Relaxed structures: ZnSiN2

Biaxial strain was applied to ZnSiN2 in the (10-10) plane. Positive strain is tensile. Indices refer to the conventional cell of the ordered crystal (P3m1). The atoms and the rest of the lattice relaxed, so that the only stress is the imposed one.

ZnSiN2 (P3m1), relaxed in PBE+D3(BJ) (CP2K):
{"group": "P3m1", "cell": {"a": 3.046, "c": 5.249}, "sites": [["N", "1a", 0, 0, 0.836], ["N", "1c", "2/3", "1/3", 0.3957], ["Si", "1a", 0, 0, 0.5219], ["Zn", "1c", "2/3", "1/3", 0.9964]]}

ZnSiN2 (P3m1), -1% biaxial strain in the (10-10) plane, relaxed in PBEsol (Quantum ESPRESSO):
{"group": "Cm", "cell": {"a": 5.304, "b": 3.01, "c": 5.154, "beta": 90.03}, "sites": [["N", "2a", 0.1678, 0.5, 0.3946], ["N", "2a", 0.4974, 0.5, 0.8396], ["Si", "2a", 0.0005, 0, 0.5198], ["Zn", "2a", 0.1676, 0.5, 0.996]]}

ZnSiN2 (P3m1), -1% biaxial strain in the (10-10) plane, relaxed in PBE (VASP):
{"group": "Cm", "cell": {"a": 5.357, "b": 3.042, "c": 5.219, "beta": 90.01}, "sites": [["N", "2a", 0.1676, 0.5, 0.3963], ["N", "2a", 0.4975, 0.5, 0.8379], ["Si", "2a", 0.0006, 0, 0.5211], ["Zn", "2a", 0.1675, 0.5, 0.9947]]}

ZnSiN2 (P3m1), -1% biaxial strain in the (10-10) plane, relaxed in PBE+D3(BJ) (CP2K):
{"group": "Cm", "cell": {"a": 5.311, "b": 3.015, "c": 5.196, "beta": 90.03}, "sites": [["N", "2a", 0.1677, 0.5, 0.3951], ["N", "2a", 0.4974, 0.5, 0.8372], ["Si", "2a", 0.0006, 0, 0.5209], ["Zn", "2a", 0.1676, 0.5, 0.9968]]}

ZnSiN2 (P3m1), +1% biaxial strain in the (10-10) plane, relaxed in PBEsol (Quantum ESPRESSO):
{"group": "Cm", "cell": {"a": 5.232, "b": 3.071, "c": 5.258, "beta": 90.03}, "sites": [["N", "2a", 0.3345, 0, 0.3959], ["N", "2a", 0.4975, 0.5, 0.8373], ["Si", "2a", 0.0005, 0, 0.522], ["Zn", "2a", 0.3343, 0, 0.9948]]}

ZnSiN2 (P3m1), +1% biaxial strain in the (10-10) plane, relaxed in PBE (VASP):
{"group": "Cm", "cell": {"a": 5.289, "b": 3.103, "c": 5.324, "beta": 90.01}, "sites": [["N", "2a", 0.3343, 0, 0.602], ["N", "2a", 0.4976, 0.5, 0.1643], ["Si", "2a", 0.0006, 0, 0.4767], ["Zn", "2a", 0.3342, 0, 0.007]]}

ZnSiN2 (P3m1), +1% biaxial strain in the (10-10) plane, relaxed in PBE+D3(BJ) (CP2K):
{"group": "Cm", "cell": {"a": 5.243, "b": 3.076, "c": 5.301, "beta": 90.04}, "sites": [["N", "2a", 0.0024, 0, 0.165], ["N", "2a", 0.1658, 0.5, 0.6035], ["Si", "2a", 0.4996, 0.5, 0.477], ["Zn", "2a", 0.1655, 0.5, 0.0045]]}

ZnSiN2 (P3m1), +2% biaxial strain in the (10-10) plane, relaxed in PBEsol (Quantum ESPRESSO):
{"group": "Cm", "cell": {"a": 5.2, "b": 3.102, "c": 5.31, "beta": 90.05}, "sites": [["N", "2a", 0.3356, 0, 0.3969], ["N", "2a", 0.4949, 0.5, 0.8362], ["Si", "2a", 0.001, 0, 0.5231], ["Zn", "2a", 0.3351, 0, 0.9937]]}

ZnSiN2 (P3m1), +2% biaxial strain in the (10-10) plane, relaxed in PBE (VASP):
{"group": "Cm", "cell": {"a": 5.26, "b": 3.134, "c": 5.377, "beta": 90.02}, "sites": [["N", "2a", 0.3352, 0, 0.6007], ["N", "2a", 0.4952, 0.5, 0.1653], ["Si", "2a", 0.0013, 0, 0.4756], ["Zn", "2a", 0.335, 0, 0.0084]]}

ZnSiN2 (P3m1), +2% biaxial strain in the (10-10) plane, relaxed in PBE+D3(BJ) (CP2K):
{"group": "Cm", "cell": {"a": 5.213, "b": 3.106, "c": 5.354, "beta": 90.06}, "sites": [["N", "2a", 0.3351, 0, 0.3978], ["N", "2a", 0.4952, 0.5, 0.8341], ["Si", "2a", 0.0009, 0, 0.5242], ["Zn", "2a", 0.3355, 0, 0.994]]}

ZnSiN2 (P3m1), +2% biaxial strain in the (10-10) plane, other dimensions held, relaxed in PBEsol (Quantum ESPRESSO):
{"group": "Cm", "cell": {"a": 5.267, "b": 3.102, "c": 5.31, "beta": 90.0}, "sites": [["N", "2a", 0.3346, 0, 0.3976], ["N", "2a", 0.497, 0.5, 0.8369], ["Si", "2a", 0.0007, 0, 0.5231], ["Zn", "2a", 0.3344, 0, 0.9923]]}

ZnSiN2 (P3m1), +2% biaxial strain in the (10-10) plane, other dimensions held, relaxed in PBE (VASP):
{"group": "Cm", "cell": {"a": 5.322, "b": 3.134, "c": 5.377, "beta": 90.0}, "sites": [["N", "2a", 0.3343, 0, 0.3999], ["N", "2a", 0.4971, 0.5, 0.8353], ["Si", "2a", 0.0008, 0, 0.5245], ["Zn", "2a", 0.3344, 0, 0.9902]]}

ZnSiN2 (P3m1), +2% biaxial strain in the (10-10) plane, other dimensions held, relaxed in PBE+D3(BJ) (CP2K):
{"group": "Cm", "cell": {"a": 5.275, "b": 3.106, "c": 5.354, "beta": 90.0}, "sites": [["N", "2a", 0.3343, 0, 0.3985], ["N", "2a", 0.4971, 0.5, 0.8348], ["Si", "2a", 0.0006, 0, 0.5243], ["Zn", "2a", 0.3347, 0, 0.9924]]}
